Relaxed structures: InAl4As4Sb

Films of InAl4As4Sb with (010) faces were cut to different thicknesses. Each has the bulk's composition, and bare surfaces. Indices refer to the conventional cell of the ordered crystal (Imm2). On the tetragonal axes of the simpler crystal in which Al and In aren't told apart, (010) is of the type {100}. The in-plane lattice was held at the bulk's, and all atoms relaxed.

The (010) surface of InAl4As4Sb (Imm2), 4.1 Å film, relaxed in LDA (Quantum ESPRESSO):
20
Lattice="4.1062 0 0 0 29.008 0 0 0 15.0578" pbc="T T F"
Sb 0 19.486 5.961
As 0 7.574 6.127
As 0 12.899 6.314
As 0 24.647 6.264
As 0 1.9 6.705
Al 2.053 8.381 7.202
In 2.053 14.122 7.216
Al 2.053 25.575 7.209
Al 2.053 20.37 7.279
Al 0 17.339 7.429
Al 2.053 2.835 7.629
Al 0 5.866 7.779
Al 0 11.071 7.849
In 0 28.626 7.841
Al 0 22.885 7.856
As 2.053 16.404 8.353
As 2.053 27.403 8.744
As 2.053 10.143 8.794
As 2.053 22.078 8.931
Sb 2.053 4.982 9.097

The (010) surface of InAl4As4Sb (Imm2), 6.2 Å film, relaxed in LDA (Quantum ESPRESSO):
30
Lattice="4.1062 0 0 0 29.008 0 0 0 17.1155" pbc="T T F"
Sb 0 18.877 6.141
As 0 1.414 6.204
As 0 7.389 6.33
As 0 12.843 6.298
As 0 24.573 6.338
Al 2.053 2.561 6.863
In 2.053 14.263 6.891
Al 2.053 8.556 6.966
Al 2.053 20.232 6.951
Al 2.053 25.732 6.962
In 0 0.2 8.558
Sb 2.053 4.599 8.558
Al 0 6.347 8.558
As 2.053 10.402 8.558
Al 0 11.828 8.558
As 2.053 16.28 8.558
Al 0 17.707 8.558
As 2.053 22.058 8.558
Al 0 23.489 8.558
As 2.053 27.571 8.558
Al 2.053 8.556 10.149
In 2.053 14.263 10.225
Al 2.053 20.232 10.165
Al 2.053 25.732 10.153
Al 2.053 2.561 10.252
As 0 7.389 10.786
As 0 12.843 10.817
As 0 24.573 10.777
As 0 1.414 10.911
Sb 0 18.877 10.975

The (010) surface of InAl4As4Sb (Imm2), 8.2 Å film, relaxed in LDA (Quantum ESPRESSO):
40
Lattice="4.1062 0 0 0 29.008 0 0 0 19.1733" pbc="T T F"
As 0 1.388 6.123
Sb 0 18.937 6.152
As 0 7.412 6.264
As 0 12.812 6.287
As 0 24.575 6.404
Al 2.053 2.52 6.829
Al 2.053 8.497 7.02
In 2.053 14.152 7.039
Al 2.053 20.166 7.142
Al 2.053 25.687 7.119
Al 0 6.149 8.35
In 0 0.124 8.418
Al 0 11.674 8.442
Al 0 17.567 8.419
Sb 2.053 4.524 8.509
Al 0 23.367 8.523
As 2.053 10.296 8.624
As 2.053 16.197 8.603
As 2.053 21.989 8.725
As 2.053 27.543 8.659
As 0 7.485 10.448
As 0 13.039 10.514
As 0 24.8 10.55
As 0 1.693 10.57
Al 2.053 8.863 10.65
Sb 0 19.028 10.664
Al 2.053 26.178 10.732
Al 2.053 3.063 10.754
In 2.053 14.628 10.755
Al 2.053 20.653 10.823
Al 0 5.662 12.032
Al 0 11.183 12.054
In 0 28.656 12.134
Al 0 23.001 12.154
Al 0 17.024 12.344
As 2.053 10.071 12.769
As 2.053 21.916 12.91
As 2.053 27.316 12.886
Sb 2.053 4.433 13.021
As 2.053 15.892 13.05
